Cubic Zr2Co21B6 from first principles

The starting structure is Materials Project mp-541854.

Method
VASP relaxed the atoms and the lattice in PBE, with PBE PAW potentials (B, Co, Zr_sv), a 520 eV cutoff, Gaussian smearing of 0.1 eV and 4×4×4 k-points along the computed cell's own vectors. The spins are collinear and spin–orbit coupling is left out, so no moment has an orbital part. An atom's moment is the part within a sphere round it, so the atoms' moments needn't add up to the cell's. In a test, such moments on V to Ni lay typically 0.2 to 0.4 μB from measured ordered moments.

Computing times, on virtual CPUs of a shared Intel Xeon server
Method | k-points | Work | Runs | Total CPU time
PBE (VASP) | 4×4×4 | 1 cell of 29 atoms, relaxed | 2 | 49 min
A total includes any relaxation, mostly from another method's geometry, and further runs for band edges, spin states, other properties or references, whose cells and meshes can differ.

The PBE formation energy is against the pure elements, each relaxed by the same method, and has no fitted corrections. In a test on known compounds, such values lay typically 0.05 eV per atom from measured enthalpies, and over 0.18 in one case of ten. It doesn't show whether the crystal is stable against other compounds.

Structure
The crystal is cubic (Fm-3m). Its 29-atom cell in JSON:
{"lattice_angstrom": [[0.0, 5.2813, 5.2813], [5.2813, 0.0, 5.2813], [5.2813, 5.2813, 0.0]], "species": ["B", "B", "B", "B", "B", "B", "Co", "Co", "Co", "Co", "Co", "Co", "Co", "Co", "Co", "Co", "Co", "Co", "Co", "Co", "Co", "Co", "Co", "Co", "Co", "Co", "Co", "Zr", "Zr"], "fractional": [[0.7266, 0.7266, 0.2734], [0.2734, 0.7266, 0.2734], [0.7266, 0.2734, 0.2734], [0.2734, 0.2734, 0.7266], [0.7266, 0.2734, 0.7266], [0.2734, 0.7266, 0.7266], [0.0, 0.0, 0.0], [0.6142, 0.6142, 0.1573], [0.6142, 0.1573, 0.6142], [0.1573, 0.6142, 0.6142], [0.6142, 0.6142, 0.6142], [0.3858, 0.3858, 0.8427], [0.3858, 0.8427, 0.3858], [0.8427, 0.3858, 0.3858], [0.3858, 0.3858, 0.3858], [0.0, 0.0, 0.3374], [0.6626, 0.0, 0.3374], [0.0, 0.6626, 0.3374], [0.6626, 0.3374, 0.0], [0.0, 0.3374, 0.0], [0.0, 0.3374, 0.6626], [0.3374, 0.6626, 0.0], [0.3374, 0.0, 0.6626], [0.3374, 0.0, 0.0], [0.0, 0.0, 0.6626], [0.0, 0.6626, 0.0], [0.6626, 0.0, 0.0], [0.75, 0.75, 0.75], [0.25, 0.25, 0.25]]}

Spin moments in μB, in the same order of atoms:
PBE: −0.07 −0.07 −0.07 −0.07 −0.07 −0.07 1.63 0.62 0.62 0.62 0.62 0.62 0.62 0.62 0.62 1.23 1.23 1.23 1.23 1.23 1.23 1.23 1.23 1.23 1.23 1.23 1.23 −0.22 −0.22

Results
Property | Method and value
Net spin moment of the 29-atom cell | PBE gives 19.99 μB
Formation energy | PBE gives −0.285 eV/atom
Volume | PBE gives 10.16 Å³ per atom

In PBE the state given has parallel spins, and no gap or one of under 0.1 eV. Its spins started with sizes of 2.5 μB on Co. The crystal was relaxed from a start with parallel spins. No other order was tried, so the true one is left open. The relaxation kept the symmetry of the atoms and their starting spins. Any distortions of under 0.02 Å were then averaged out.

Experiment
The measured lattice constant a is 10.597 Å (Crystallography Open Database entry 1511588, 1966), while PBE gives 10.563 Å.